Crystal record: Ir2Rh3NiPt (P-1)

This crystal was derived from Ru2Rh3Pt2 (C2/m) by replacing Ru by Ir, then replacing 50% of the Pt by Ni in an ordered pattern.

How was it computed?
The geometry is from r2SCAN (our DFT code, 500 eV cutoff) under symmetry constraints. Values from the hybrid HSE06 (our DFT code) and the machine-learned potential PET-OMat-S follow a separate relaxation.

Computing times, on virtual CPUs of a shared AMD EPYC server
Method | k-points | One run
r2SCAN (our DFT code) | 7×6×5 | 2.6 min on 2 CPUs
r2SCAN (VASP) | 7×6×5 | not given
r2SCAN (our DFT code, second run) | 7×6×5 | 96 s on 2 CPUs
HSE06 (our DFT code) | 7×6×5 | 1.9 min on 12 CPUs
HISS (our DFT code) | 7×6×5 | 2.8 min on 12 CPUs
PET-OMat-S | n/a | under 1 s on 1 CPU
One run is the wall time to compute the 14-atom cell from scratch, at fixed geometry with those k-points, plus any analysis of its bands, orbitals and charges, which differs between methods.

The properties listed below are for a state with no moment on Ni. HSE06 tends to make a metal's bands too wide and its moments too large, so a GGA is often nearer to measurement. The density of states is a broadened average over interpolated bands, and can be 20% or more from the value at the Fermi level itself. The k-mesh alone can make changes of about 3% in the density of states, so its trend here is hardly resolved.

What does the calculation predict?
Property | r2SCAN | HSE06 | PET-OMat-S
Formation energy (eV/atom) | 0.013 | 0.041 | −0.001
Volume per atom (Å³) | 13.68 | 13.48 | 13.99
Bulk modulus (GPa) | n/a | n/a | 261
Density of states within 0.4 eV of E_F (states/eV per atom) | 1.30 | 0.88 | n/a

It has no band gap in r2SCAN, and the states at the Fermi level are mainly Rh d and Ir d. It has none in HSE06 or HISS either.

What is known of its stability?
At 0 K, PET-OMat-S finds no imaginary vibration in a supercell of 28 atoms.

Where are the atoms?
The crystal is triclinic (P-1). Its primitive cell in POSCAR format:
Ir2Rh3NiPt
1.0
-4.2487 -1.8994 0.0091
-3.3913 1.8971 -5.926
0.8563 -3.7984 -5.9366
Ir Rh Pt Ni
4 6 2 2
Direct
0.0035 0.4226 0.7179
0.5008 0.937 0.2067
0.9992 0.563 0.2933
0.4965 0.0774 0.7821
0.9952 0.0031 0.9956
0.5048 0.4969 0.5044
0.0016 0.7126 0.8538
0.4952 0.2098 0.359
0.0048 0.2902 0.141
0.4984 0.7874 0.6462
0.4976 0.6389 0.0727
0.0024 0.8611 0.4273
0.9934 0.1466 0.5755
0.5066 0.3534 0.9245